Relaxed structures: Ni7AuIn4

In Ni7AuIn4, every Ni atom was replaced by Co or Pd. Each began in the structure of Ni7AuIn4, and the atoms and the lattice relaxed within its symmetry.

Ni7AuIn4 (P-6m2), unstable to distortion according to a learned potential, relaxed in vdW-DF3-opt1 (Quantum ESPRESSO):
{"group": "P-6m2", "cell": {"a": 4.336, "c": 10.565}, "sites": [["Au", "1e", "2/3", "1/3", 0], ["In", "1c", "1/3", "2/3", 0], ["In", "1d", "1/3", "2/3", 0.5], ["In", "2i", "2/3", "1/3", 0.2619], ["Ni", "1f", "2/3", "1/3", 0.5], ["Ni", "2g", 0, 0, 0.136], ["Ni", "2g", 0, 0, 0.3779], ["Ni", "2h", "1/3", "2/3", 0.251]]}

Co7AuIn4 (P-6m2), spin-polarized, unstable to distortion according to a learned potential, relaxed in PBEsol (VASP):
{"group": "P-6m2", "cell": {"a": 4.373, "c": 10.472}, "sites": [["Au", "1e", "2/3", "1/3", 0], ["Co", "1f", "2/3", "1/3", 0.5], ["Co", "2g", 0, 0, 0.1537], ["Co", "2g", 0, 0, 0.3809], ["Co", "2h", "1/3", "2/3", 0.2501], ["In", "1c", "1/3", "2/3", 0], ["In", "1d", "1/3", "2/3", 0.5], ["In", "2i", "2/3", "1/3", 0.2612]]}

Pd7AuIn4 (P-6m2), unstable to distortion according to a learned potential, relaxed in PBEsol (VASP):
{"group": "P-6m2", "cell": {"a": 4.525, "c": 11.224}, "sites": [["Au", "1e", "2/3", "1/3", 0], ["In", "1c", "1/3", "2/3", 0], ["In", "1d", "1/3", "2/3", 0.5], ["In", "2i", "2/3", "1/3", 0.2564], ["Pd", "1f", "2/3", "1/3", 0.5], ["Pd", "2g", 0, 0, 0.1265], ["Pd", "2g", 0, 0, 0.3757], ["Pd", "2h", "1/3", "2/3", 0.2498]]}

Pd7AuIn4 (P-6m2), unstable to distortion according to a learned potential, relaxed in vdW-DF3-opt1 (Quantum ESPRESSO):
{"group": "P-6m2", "cell": {"a": 4.538, "c": 11.272}, "sites": [["Au", "1e", "2/3", "1/3", 0], ["In", "1c", "1/3", "2/3", 0], ["In", "1d", "1/3", "2/3", 0.5], ["In", "2i", "2/3", "1/3", 0.2566], ["Pd", "1f", "2/3", "1/3", 0.5], ["Pd", "2g", 0, 0, 0.1265], ["Pd", "2g", 0, 0, 0.3757], ["Pd", "2h", "1/3", "2/3", 0.2497]]}

Pd7AuIn4 (P-6m2), unstable to distortion according to a learned potential, relaxed in SCAN (VASP):
{"group": "P-6m2", "cell": {"a": 4.533, "c": 11.284}, "sites": [["Au", "1e", "2/3", "1/3", 0], ["In", "1c", "1/3", "2/3", 0], ["In", "1d", "1/3", "2/3", 0.5], ["In", "2i", "2/3", "1/3", 0.2563], ["Pd", "1f", "2/3", "1/3", 0.5], ["Pd", "2g", 0, 0, 0.1267], ["Pd", "2g", 0, 0, 0.3757], ["Pd", "2h", "1/3", "2/3", 0.2499]]}

Pd7AuIn4 (P-6m2), held on the lattice of Ni7AuIn4, relaxed in r2SCAN (VASP):
{"group": "P-6m2", "cell": {"a": 4.353, "c": 10.605}, "sites": [["Au", "1e", "2/3", "1/3", 0], ["In", "1c", "1/3", "2/3", 0], ["In", "1d", "1/3", "2/3", 0.5], ["In", "2i", "2/3", "1/3", 0.255], ["Pd", "1f", "2/3", "1/3", 0.5], ["Pd", "2g", 0, 0, 0.1264], ["Pd", "2g", 0, 0, 0.3757], ["Pd", "2h", "1/3", "2/3", 0.2502]]}

Pd7AuIn4 (P-6m2), held on the lattice of Ni7AuIn4, relaxed in PBEsol (VASP):
{"group": "P-6m2", "cell": {"a": 4.331, "c": 10.541}, "sites": [["Au", "1e", "2/3", "1/3", 0], ["In", "1c", "1/3", "2/3", 0], ["In", "1d", "1/3", "2/3", 0.5], ["In", "2i", "2/3", "1/3", 0.255], ["Pd", "1f", "2/3", "1/3", 0.5], ["Pd", "2g", 0, 0, 0.1263], ["Pd", "2g", 0, 0, 0.3757], ["Pd", "2h", "1/3", "2/3", 0.2502]]}
